Relaxed structures: NbPd

The outermost plane of Nb on both faces of a (101) film of NbPd was replaced by Mn, Cd or Ta. The film has 8 atoms in its cell. They relaxed, at the in-plane lattice that an earlier step gave it.

A (101) film of NbPd, about 9 Å thick ({111} on the underlying cubic axes), relaxed in PBEsol (VASP):
8
Lattice="4.9268 0 0 0 2.7791 0 0 0 19.8846" pbc="T T F"
Pd 1.024 1.39 6.521
Nb 3.458 0 6.588
Nb 1.759 0 8.783
Pd 4.231 1.39 8.808
Nb 0.254 0 11.102
Pd 2.709 1.39 11.076
Nb 3.482 0 13.297
Pd 0.99 1.39 13.364

A (101) film of NbPd, about 9 Å thick ({111} on the underlying cubic axes), relaxed in r2SCAN (VASP):
8
Lattice="4.9268 0 0 0 2.7791 0 0 0 19.8846" pbc="T T F"
Nb 3.458 0 6.544
Pd 1.021 1.39 6.467
Nb 1.754 0 8.768
Pd 4.228 1.39 8.796
Nb 0.259 0 11.117
Pd 2.712 1.39 11.088
Nb 3.482 0 13.34
Pd 0.992 1.39 13.417

A (101) film of NbPd, about 9 Å thick ({111} on the underlying cubic axes), with Mn for the outermost Nb, spin-polarized, relaxed in PBEsol (VASP):
8
Lattice="4.9268 0 0 0 2.7791 0 0 0 19.8432" pbc="T T F"
Mn 3.579 0 6.61
Pd 1.154 1.39 6.558
Nb 1.815 0 8.764
Pd 4.274 1.39 8.8
Pd 2.666 1.39 11.043
Nb 0.198 0 11.08
Mn 3.361 0 13.233
Pd 0.86 1.39 13.285

A (101) film of NbPd, about 9 Å thick ({111} on the underlying cubic axes), with Mn for the outermost Nb, spin-polarized, relaxed in r2SCAN (VASP):
8
Lattice="4.9268 0 0 0 2.7791 0 0 0 19.8432" pbc="T T F"
Mn 3.773 0 6.523
Pd 1.325 1.39 6.479
Nb 1.807 0 8.748
Pd 4.276 1.39 8.786
Nb 0.206 0 11.095
Pd 2.664 1.39 11.057
Mn 3.167 0 13.32
Pd 0.689 1.39 13.364

A (101) film of NbPd, about 9 Å thick ({111} on the underlying cubic axes), with Cd for the outermost Nb, relaxed in PBEsol (VASP):
8
Lattice="4.9268 0 0 0 2.7791 0 0 0 19.8432" pbc="T T F"
Cd 3.634 0 6.347
Pd 1.186 1.39 6.562
Nb 1.824 0 8.817
Pd 4.285 1.39 8.797
Nb 0.19 0 11.027
Pd 2.655 1.39 11.046
Pd 0.827 1.39 13.281
Cd 3.306 0 13.496

A (101) film of NbPd, about 9 Å thick ({111} on the underlying cubic axes), with Cd for the outermost Nb, relaxed in r2SCAN (VASP):
8
Lattice="4.9268 0 0 0 2.7791 0 0 0 19.8432" pbc="T T F"
Cd 3.634 0 6.281
Pd 1.19 1.39 6.525
Nb 1.821 0 8.818
Pd 4.273 1.39 8.766
Nb 0.192 0 11.025
Pd 2.668 1.39 11.077
Pd 0.824 1.39 13.318
Cd 3.307 0 13.562

A (101) film of NbPd, about 9 Å thick ({111} on the underlying cubic axes), with Ta for the outermost Nb, relaxed in PBEsol (VASP):
8
Lattice="4.9268 0 0 0 2.7791 0 0 0 19.8432" pbc="T T F"
Pd 1.01 1.39 6.489
Ta 3.441 0 6.567
Nb 1.763 0 8.778
Pd 4.224 1.39 8.773
Nb 0.251 0 11.065
Pd 2.716 1.39 11.07
Ta 3.5 0 13.276
Pd 1.004 1.39 13.355

A (101) film of NbPd, about 9 Å thick ({111} on the underlying cubic axes), with Ta for the outermost Nb, relaxed in r2SCAN (VASP):
8
Lattice="4.9268 0 0 0 2.7791 0 0 0 19.8432" pbc="T T F"
Pd 1.009 1.39 6.436
Ta 3.442 0 6.525
Nb 1.759 0 8.767
Pd 4.22 1.39 8.759
Nb 0.254 0 11.076
Pd 2.72 1.39 11.084
Ta 3.498 0 13.318
Pd 1.004 1.39 13.408
